Relaxed structures: ZnSiO3

In ZnSiO3, every Zn atom was replaced by Cu, Cd or Sn. Each began in the structure of ZnSiO3, and the atoms and the lattice relaxed within its symmetry.

ZnSiO3 (R3c), relaxed in mBEEF (VASP):
{"group": "R3c", "cell": {"a": 4.849, "c": 12.395}, "sites": [["O", "18b", 0.0707, 0.3369, 0.3005], ["Si", "6a", 0, 0, 0.2221], ["Zn", "6a", 0, 0, 0.4885]]}

ZnSiO3 (R3c), relaxed in BLYP+D3(BJ) (SIESTA):
{"group": "R3c", "cell": {"a": 4.903, "c": 12.405}, "sites": [["O", "18b", 0.068, 0.336, 0.3024], ["Si", "6a", 0, 0, 0.2226], ["Zn", "6a", 0, 0, 0.4822]]}

CuSiO3 (R3c), spin-polarized, relaxed in PBEsol (VASP):
{"group": "R3c", "cell": {"a": 4.832, "c": 12.507}, "sites": [["Cu", "6a", 0, 0, 0.4956], ["O", "18b", 0.0067, 0.4001, 0.0378], ["Si", "6a", 0, 0, 0.2789]]}

CuSiO3 (R3c), spin-polarized, relaxed in r2SCAN (VASP):
{"group": "R3c", "cell": {"a": 4.831, "c": 12.504}, "sites": [["Cu", "6a", 0, 0, 0.005], ["O", "18b", 0.0685, 0.3396, 0.2952], ["Si", "6a", 0, 0, 0.2215]]}

CuSiO3 (R3c), spin-polarized, relaxed in mBEEF (VASP):
{"group": "R3c", "cell": {"a": 4.827, "c": 12.489}, "sites": [["Cu", "6a", 0, 0, 0.4951], ["O", "18b", 0.0058, 0.4027, 0.0381], ["Si", "6a", 0, 0, 0.2784]]}

CuSiO3 (R3c), spin-polarized, relaxed in BLYP+D3(BJ) (SIESTA):
{"group": "R3c", "cell": {"a": 4.894, "c": 12.497}, "sites": [["Cu", "6a", 0, 0, 0.4985], ["O", "18b", 0.0693, 0.3389, 0.2971], ["Si", "6a", 0, 0, 0.2223]]}

CdSiO3 (R-3c), relaxed in PBEsol (VASP):
{"group": "R-3c", "cell": {"a": 5.073, "c": 12.444}, "sites": [["Cd", "6a", 0, 0, 0.25], ["O", "18e", 0, 0.435, 0.75], ["Si", "6b", 0, 0, 0]]}

CdSiO3 (R-3c), relaxed in r2SCAN (VASP):
{"group": "R-3c", "cell": {"a": 5.07, "c": 12.428}, "sites": [["Cd", "6a", 0, 0, 0.25], ["O", "18e", 0, 0.4396, 0.75], ["Si", "6b", 0, 0, 0]]}

CdSiO3 (R-3c), relaxed in mBEEF (VASP):
{"group": "R-3c", "cell": {"a": 5.069, "c": 12.449}, "sites": [["Cd", "6a", 0, 0, 0.25], ["O", "18e", 0, 0.4399, 0.75], ["Si", "6b", 0, 0, 0]]}

CdSiO3 (R-3c), relaxed in HSE06 (VASP):
{"group": "R-3c", "cell": {"a": 5.058, "c": 12.417}, "sites": [["Cd", "6a", 0, 0, 0.25], ["O", "18e", 0, 0.4391, 0.75], ["Si", "6b", 0, 0, 0]]}

CdSiO3 (R-3c), relaxed in BLYP+D3(BJ) (SIESTA):
{"group": "R-3c", "cell": {"a": 5.126, "c": 12.538}, "sites": [["Cd", "6a", 0, 0, 0.25], ["O", "18e", 0, 0.4363, 0.75], ["Si", "6b", 0, 0, 0]]}

SnSiO3 (R3m), unstable to distortion according to a learned potential, relaxed in r2SCAN (VASP):
{"group": "R3m", "cell": {"a": 5.229, "c": 6.437}, "sites": [["O", "9b", 0.1691, 0.3382, 0.4056], ["Si", "3a", 0, 0, 0.5403], ["Sn", "3a", 0, 0, 0.0187]]}

SnSiO3 (R3m), unstable to distortion according to a learned potential, relaxed in HSE06 (VASP):
{"group": "R3m", "cell": {"a": 5.208, "c": 6.402}, "sites": [["O", "9b", 0.169, 0.3381, 0.4036], ["Si", "3a", 0, 0, 0.5429], ["Sn", "3a", 0, 0, 0.022]]}

CdSiO3 (R-3c), held on the lattice of ZnSiO3, relaxed in PBEsol (VASP):
{"group": "R-3c", "cell": {"a": 4.858, "c": 12.384}, "sites": [["Cd", "6a", 0, 0, 0.25], ["O", "18e", 0, 0.4398, 0.75], ["Si", "6b", 0, 0, 0]]}

CdSiO3 (R-3c), held on the lattice of ZnSiO3, relaxed in r2SCAN (VASP):
{"group": "R-3c", "cell": {"a": 4.852, "c": 12.352}, "sites": [["Cd", "6a", 0, 0, 0.25], ["O", "18e", 0, 0.4444, 0.75], ["Si", "6b", 0, 0, 0]]}

CdSiO3 (R-3c), held on the lattice of ZnSiO3, relaxed in mBEEF (VASP):
{"group": "R-3c", "cell": {"a": 4.849, "c": 12.383}, "sites": [["Cd", "6a", 0, 0, 0.25], ["O", "18e", 0, 0.4443, 0.75], ["Si", "6b", 0, 0, 0]]}

CdSiO3 (R-3c), held on the lattice of ZnSiO3, relaxed in HSE06 (VASP):
{"group": "R-3c", "cell": {"a": 4.847, "c": 12.353}, "sites": [["Cd", "6a", 0, 0, 0.25], ["O", "18e", 0, 0.4435, 0.75], ["Si", "6b", 0, 0, 0]]}

CdSiO3 (R-3c), held on the lattice of ZnSiO3, relaxed in BLYP+D3(BJ) (SIESTA):
{"group": "R-3c", "cell": {"a": 4.904, "c": 12.395}, "sites": [["Cd", "6a", 0, 0, 0.25], ["O", "18e", 0, 0.4414, 0.75], ["Si", "6b", 0, 0, 0]]}
